Crystal record: La4NiO7 (C2/m)

The starting structure is that of La4PdO7 (C2/m), with Pd replaced by Ni.

Method
VASP relaxed the atoms and the lattice in PBE+U, with PBE PAW potentials (O, Ni_pv, La), a 520 eV cutoff, Gaussian smearing of 0.05 eV, U = 6.2 eV on Ni d and 4×3×3 k-points along the computed cell's own vectors. r2SCAN was run once at that geometry, with no U, from the same starting spins. The spins are collinear and spin–orbit coupling is left out, so no moment has an orbital part. An atom's moment is the part within a sphere round it, so the atoms' moments needn't add up to the cell's. In a test, such moments on V to Ni lay typically 0.2 to 0.4 μB from measured ordered moments. In a test, a search of spin orders like the one below ended with antiparallel spins for three in four known antiferromagnets, and with parallel ones for seven in eight ferromagnets.

Computing times, on virtual CPUs of a shared Intel Xeon server
Method | k-points | Work | Runs | Total CPU time
PBE+U (VASP) | 4×3×3 | 1 cell of 24 atoms, relaxed | 11 | 38 h
r2SCAN (VASP) | 4×3×3 | 1 cell of 24 atoms, fixed geometry | 1 | 4.3 h
A total includes any relaxation, mostly from another method's geometry, and further runs for band edges, spin states, other properties or references, whose cells and meshes can differ.

The PBE+U formation energy is against the pure elements, each relaxed by the same method but with no U on Ni. It includes the fitted corrections of Wang et al. (2021) that the Materials Project uses: −0.687 eV for each O and −2.541 eV for each Ni. In a test on known compounds, such values lay typically 0.05 eV per atom from measured enthalpies, and over 0.18 in one case of ten. It doesn't show whether the crystal is stable against other compounds.

Structure
The crystal is monoclinic (C2/m). Its 24-atom cell in POSCAR format:
La4NiO7
1.0
-6.7295 2.0217 0.0158
-0.2561 2.0217 -6.828
0 -8.0868 0
O Ni La
14 2 8
Direct
0.1457 0.4419 0.3969
0.8543 0.5581 0.1031
0.2811 0.8935 0.0437
0.7189 0.1065 0.4563
0.4307 0.3054 0.184
0 0 0.25
0.5693 0.6946 0.316
0.1457 0.4419 0.8969
0.8543 0.5581 0.6031
0.2811 0.8935 0.5437
0.7189 0.1065 0.9563
0.4307 0.3054 0.684
0 0 0.75
0.5693 0.6946 0.816
0 0 0
0 0 0.5
0.7798 0.3866 0.2916
0.2202 0.6134 0.2084
0.3408 0.1545 0.3738
0.6592 0.8455 0.1262
0.7798 0.3866 0.7916
0.2202 0.6134 0.7084
0.3408 0.1545 0.8738
0.6592 0.8455 0.6262

Spin moments in μB, in the same order of atoms:
PBE+U: 0.00 0.00 0.03 −0.03 0.00 0.00 0.00 0.00 0.00 −0.03 0.03 0.00 0.00 0.00 1.71 −1.71 0.00 0.00 0.00 0.00 0.00 0.00 0.00 0.00
r2SCAN: 0.00 0.00 0.05 −0.05 0.00 0.00 0.00 0.00 0.00 −0.05 0.05 0.00 0.00 0.00 1.54 −1.54 0.00 0.00 0.00 0.00 0.00 0.00 0.00 0.00

Results
Property | Method and value
Net spin moment of the 24-atom cell | PBE+U gives 0.00 μB, r2SCAN gives 0.00 μB
Formation energy | PBE+U gives −3.363 eV/atom
Volume | PBE+U gives 15.48 Å³ per atom

In PBE+U the state given has antiparallel spins that cancel, and a gap at the computed k-points. Its spins started with sizes of 3 μB on Ni. The cell was doubled to hold this order. The crystal was first relaxed from a start with parallel spins, and two other patterns of signs were then tried at that geometry. The lower lay 54 meV per atom of Ni below the first state, so it was relaxed in its turn and is the one given. The first had parallel spins, with a net moment of 4.00 μB for this cell. An order that wasn't tried may lie lower. The relaxation kept the symmetry of the atoms and their starting spins. Any distortions of under 0.02 Å were then averaged out.